Relaxed structures: Ga2Al3B3N8

In Ga2Al3B3N8, every N atom was replaced by P or As. Each began in the structure of Ga2Al3B3N8, and the atoms and the lattice relaxed within its symmetry.

Ga2Al3B3N8 (P-6m2), unstable to distortion according to a learned potential, relaxed in rev-vdW-DF2 (VASP):
{"group": "P-6m2", "cell": {"a": 2.974, "c": 27.889}, "sites": [["Al", "1a", 0, 0, 0], ["Al", "2g", 0, 0, 0.1309], ["B", "1b", 0, 0, 0.5], ["B", "2g", 0, 0, 0.3821], ["Ga", "2g", 0, 0, 0.2597], ["N", "1c", "1/3", "2/3", 0], ["N", "1d", "1/3", "2/3", 0.5], ["N", "2h", "1/3", "2/3", 0.2603], ["N", "2i", "2/3", "1/3", 0.131], ["N", "2i", "2/3", "1/3", 0.3821]]}

Ga2Al3B3P8 (P-6m2), unstable to distortion according to a learned potential, relaxed in rev-vdW-DF2 (VASP):
{"group": "P-6m2", "cell": {"a": 3.533, "c": 25.255}, "sites": [["Al", "1a", 0, 0, 0], ["Al", "2g", 0, 0, 0.1551], ["B", "1b", 0, 0, 0.5], ["B", "2g", 0, 0, 0.3588], ["Ga", "2g", 0, 0, 0.2729], ["P", "1c", "1/3", "2/3", 0], ["P", "1d", "1/3", "2/3", 0.5], ["P", "2h", "1/3", "2/3", 0.224], ["P", "2i", "2/3", "1/3", 0.1059], ["P", "2i", "2/3", "1/3", 0.3744]]}

Ga2Al3B3As8 (P-6m2), unstable to distortion according to a learned potential, relaxed in rev-vdW-DF2 (VASP) (doubtful: two programs disagree under rev-vdW-DF2):
{"group": "P-6m2", "cell": {"a": 3.707, "c": 28.969}, "sites": [["Al", "1a", 0, 0, 0], ["Al", "2g", 0, 0, 0.1454], ["As", "1c", "1/3", "2/3", 0], ["As", "1d", "1/3", "2/3", 0.5], ["As", "2h", "1/3", "2/3", 0.2727], ["As", "2i", "2/3", "1/3", 0.1069], ["As", "2i", "2/3", "1/3", 0.3765], ["B", "1b", 0, 0, 0.5], ["B", "2g", 0, 0, 0.3842], ["Ga", "2g", 0, 0, 0.2343]]}
